Relaxed structures: Ba2GaSe

In Ba2GaSe, a fraction x of the Ga atoms was replaced by Fe. Every composition used one cell of 16 atoms with 4 of these sites, and the atoms and the lattice relaxed.

Ba2GaSe (P21/m), relaxed in r2SCAN (VASP):
{"group": "P2_1/m", "cell": {"a": 4.777, "b": 4.544, "c": 13.907, "beta": 99.88}, "sites": [["Ba", "2e", 0.0692, 0.75, 0.1384], ["Ba", "2e", 0.3109, 0.75, 0.6218], ["Ga", "2e", 0.4751, 0.75, 0.9502], ["Se", "2e", 0.191, 0.75, 0.3822]]}

Ba2GaSe (P21/m), relaxed in PBEsol (GPAW):
{"group": "P2_1/m", "cell": {"a": 4.68, "b": 4.527, "c": 13.744, "beta": 99.79}, "sites": [["Ba", "2e", 0.0698, 0.25, 0.1398], ["Ba", "2e", 0.3104, 0.25, 0.6214], ["Ga", "2e", 0.4744, 0.25, 0.9488], ["Se", "2e", 0.1915, 0.25, 0.3823]]}

Ba8Ga3FeSe4 (Cm), spin-polarized, relaxed in PBEsol (GPAW):
{"group": "Cm", "cell": {"a": 9.337, "b": 9.082, "c": 13.571, "beta": 99.89}, "sites": [["Ba", "2a", 0.1585, 0, 0.1347], ["Ba", "2a", 0.1592, 0.5, 0.1354], ["Ba", "2a", 0.2803, 0, 0.6205], ["Ba", "2a", 0.2806, 0.5, 0.6239], ["Ba", "4b", 0.0909, 0.25, 0.8637], ["Ba", "4b", 0.4692, 0.2504, 0.3765], ["Fe", "2a", 0.3678, 0, 0.9703], ["Ga", "2a", 0.3603, 0.5, 0.9419], ["Ga", "4b", 0.3871, 0.2449, 0.048], ["Se", "2a", 0.2194, 0.5, 0.381], ["Se", "2a", 0.2208, 0, 0.3797], ["Se", "4b", 0.0294, 0.2496, 0.618]]}

Ba4GaFeSe2 (Pm), spin-polarized, relaxed in r2SCAN (VASP):
{"group": "Pm", "cell": {"a": 4.784, "b": 4.597, "c": 13.766, "beta": 100.0}, "sites": [["Ba", "1a", 0.0684, 0, 0.1361], ["Ba", "1a", 0.311, 0, 0.6228], ["Ba", "1b", 0.6899, 0.5, 0.3808], ["Ba", "1b", 0.9333, 0.5, 0.8659], ["Fe", "1b", 0.5156, 0.5, 0.0304], ["Ga", "1a", 0.4805, 0, 0.9595], ["Se", "1a", 0.1907, 0, 0.3825], ["Se", "1b", 0.8107, 0.5, 0.622]]}

Ba4GaFeSe2 (Pm), spin-polarized, relaxed in PBEsol (GPAW):
{"group": "Pm", "cell": {"a": 4.694, "b": 4.506, "c": 13.542, "beta": 99.97}, "sites": [["Ba", "1a", 0.6905, 0, 0.3809], ["Ba", "1a", 0.9341, 0, 0.868], ["Ba", "1b", 0.068, 0.5, 0.1359], ["Ba", "1b", 0.3115, 0.5, 0.6237], ["Fe", "1a", 0.5147, 0, 0.0288], ["Ga", "1b", 0.4788, 0.5, 0.9575], ["Se", "1a", 0.8111, 0, 0.623], ["Se", "1b", 0.1912, 0.5, 0.3822]]}

Ba8GaFe3Se4 (Cm), spin-polarized, relaxed in PBEsol (GPAW):
{"group": "Cm", "cell": {"a": 9.406, "b": 8.836, "c": 13.561, "beta": 99.99}, "sites": [["Ba", "2a", 0.219, 0.5, 0.3762], ["Ba", "2a", 0.2193, 0, 0.3771], ["Ba", "2a", 0.3379, 0.5, 0.8657], ["Ba", "2a", 0.345, 0, 0.8658], ["Ba", "4b", 0.0299, 0.2501, 0.62], ["Ba", "4b", 0.408, 0.25, 0.132], ["Fe", "2a", 0.1336, 0.5, 0.034], ["Fe", "4b", 0.1179, 0.2645, 0.9716], ["Ga", "2a", 0.1351, 0, 0.0404], ["Se", "2a", 0.2795, 0.5, 0.6187], ["Se", "2a", 0.2798, 0, 0.6189], ["Se", "4b", 0.4695, 0.2501, 0.3781]]}

Ba2FeSe (P21/m), spin-polarized, relaxed in r2SCAN (VASP):
{"group": "P2_1/m", "cell": {"a": 4.846, "b": 4.447, "c": 13.721, "beta": 100.16}, "sites": [["Ba", "2e", 0.0654, 0.75, 0.1305], ["Ba", "2e", 0.3109, 0.75, 0.6221], ["Fe", "2e", 0.4829, 0.75, 0.9657], ["Se", "2e", 0.1902, 0.75, 0.38]]}

Ba2FeSe (P21/m), spin-polarized, relaxed in PBEsol (GPAW):
{"group": "P2_1/m", "cell": {"a": 4.718, "b": 4.356, "c": 13.47, "beta": 100.08}, "sites": [["Ba", "2e", 0.0649, 0.75, 0.1298], ["Ba", "2e", 0.3115, 0.75, 0.6232], ["Fe", "2e", 0.483, 0.75, 0.9661], ["Se", "2e", 0.1897, 0.75, 0.3793]]}
